Relaxed structures: Ti2PdIn

In Ti2PdIn, every Pd atom was replaced by Cu, Ag or Pt. Each began in the structure of Ti2PdIn, and the atoms and the lattice relaxed within its symmetry.

Ti2PdIn (P4/mmm), relaxed in AM05 (SIESTA):
{"group": "P4/mmm", "cell": {"a": 3.954, "c": 4.258}, "sites": [["In", "1c", 0.5, 0.5, 0], ["Pd", "1a", 0, 0, 0], ["Ti", "2e", 0, 0.5, 0.5]]}

Ti2PtIn (P4/mmm), unstable to distortion according to a learned potential, relaxed in AM05 (SIESTA):
{"group": "P4/mmm", "cell": {"a": 3.993, "c": 4.164}, "sites": [["In", "1c", 0.5, 0.5, 0], ["Pt", "1a", 0, 0, 0], ["Ti", "2e", 0, 0.5, 0.5]]}

Ti2CuIn (P4/mmm), held on the lattice of Ti2PdIn, spin-polarized, relaxed in PBEsol (our DFT code):
{"group": "P4/mmm", "cell": {"a": 3.948, "c": 4.247}, "sites": [["Cu", "1a", 0, 0, 0], ["In", "1c", 0.5, 0.5, 0], ["Ti", "2e", 0, 0.5, 0.5]]}
